Computed properties of CaLiBi (P63/mmc)

CaLiBi was built from CaAgBi (P63/mmc) by replacing Ag by Li.

Method
Structure relaxed by r2SCAN in our DFT code. Also run on that structure: all-electron PBEsol+SOC (FLEUR). Relaxed separately: PBEsol (VASP) and r2SCAN+SOC (our DFT code).

Computing times, on virtual CPUs of a shared AMD EPYC server
Method | k-points | One run
r2SCAN (our DFT code) | 7×7×4 | 22 s on 1 CPU
r2SCAN (VASP) | 7×7×4 | not given
PBEsol (VASP) | 7×7×4 | not given
PBEsol+SOC (FLEUR) | 7×7×4 | not given
r2SCAN+SOC (our DFT code) | 7×7×4 | 41 s on 1 CPU
rMS-RPBEl (VASP) | 7×7×4 | not given
One run is the wall time to compute the 6-atom cell from scratch, at fixed geometry with those k-points, plus any analysis of its bands, orbitals and charges, which differs between methods.

A machine-learned potential finds that this structure, once disturbed, distorts and gains at least 30 meV per atom.

Properties
Band gap (eV): r2SCAN gives 0.58, PBEsol gives 0.00, r2SCAN+SOC gives 0.11, PBEsol+SOC gives 0.00
Formation energy (eV/atom): r2SCAN gives −0.939, PBEsol gives −0.824, r2SCAN+SOC gives −0.912
Volume per atom (Å³): r2SCAN gives 26.13, PBEsol gives 25.21, r2SCAN+SOC gives 26.07
Bulk modulus (GPa): PBEsol gives 35
Harmonic-mean electron mass (m_e): r2SCAN gives 0.395
Harmonic-mean hole mass (m_e): r2SCAN gives 0.14
Shear modulus (GPa): PBEsol gives 28

In r2SCAN the gap is indirect; the valence edge is mainly Bi p. The machine-learned potential SevenNet-0 disagrees on the shear modulus, giving 10 GPa. The hybrid HISS in our DFT code has no result, as its electronic state failed the program's own checks. The hybrid HSE06 in the program VASP has no result, as it failed a test of convergence.

Stability
At 0 K, PBEsol finds it unstable, with imaginary vibration at the zone centre (down to 71i cm⁻¹).

Structure
The crystal is hexagonal (P63/mmc). Its primitive cell in fractional coordinates:
a, b, c = 4.784, 4.784, 7.909 Å; α, β, γ = 90°, 90°, 120°
Ca 0 0 0
Ca 0 0 0.5
Li 0.3333 0.6667 0.25
Li 0.6667 0.3333 0.75
Bi 0.3333 0.6667 0.75
Bi 0.6667 0.3333 0.25